Computed properties of Zr3Te4S2 (C2/m)

Zr3Te4S2 was derived from ZrTe2 (P-3m1) by replacing 33.3% of the Te by S in an ordered pattern.

VASP relaxed the cell in r2SCAN+D3(BJ), with PBE PAW potentials (S, Zr_sv, Te), a 450 eV cutoff, Gaussian smearing of 0.1 eV. That geometry also served for the hybrid HSE06+D3(BJ) (VASP) and the hybrid HSEsol (VASP). A copy was also relaxed with rev-vdW-DF2 (VASP).

Computing times, on virtual CPUs of a shared Intel Xeon server
Method | k-points | One run
r2SCAN+D3(BJ) (VASP) | 5×5×5 | not given
r2SCAN+D3(BJ) (GPAW) | 5×5×5 | 3.4 min on 8 CPUs
rev-vdW-DF2 (VASP) | 5×5×5 | not given
LAK (VASP) | 5×5×5 | not given
HSE06+D3(BJ) (VASP) | 3×3×3 | not given
HSEsol (VASP) | 3×3×3 | not given
One run is the wall time to compute the 9-atom cell from scratch, at fixed geometry with those k-points, plus any analysis of its bands, orbitals and charges, which differs between methods.

Spin-orbit coupling is left out of the properties listed below, though the crystal holds Te. HSEsol is HSE06's screened hybrid on PBEsol in place of PBE. The density of states is a broadened average over interpolated bands, and can be 20% or more from the value at the Fermi level itself.

Band gap (eV): r2SCAN+D3(BJ) gives 0.03, HSE06+D3(BJ) gives 0.30, rev-vdW-DF2 gives 0.00, HSEsol gives 0.24
Volume per atom (Å³): r2SCAN+D3(BJ) gives 29.12, rev-vdW-DF2 gives 28.22
Density of states within 0.4 eV of E_F (states/eV per atom): rev-vdW-DF2 gives 0.27

VdW-DF2 in the program VASP disagrees on the volume per atom, giving 32.88 Å³.

Its r2SCAN+D3(BJ) energy of mixing from ZrTe2 and ZrS2 in the P-3m1 structure is +21 meV/atom.

The crystal is monoclinic, C2/m (No. 12), with a = 6.732 Å, b = 11.646 Å, c = 6.688 Å, β = 91.6°. Its sites are Zr 2a (0, 0, 0), 4g (0, 0.3425, 0); Te 8j (0.171, 0.1694, 0.271); S 4i (0.679, 0, 0.200).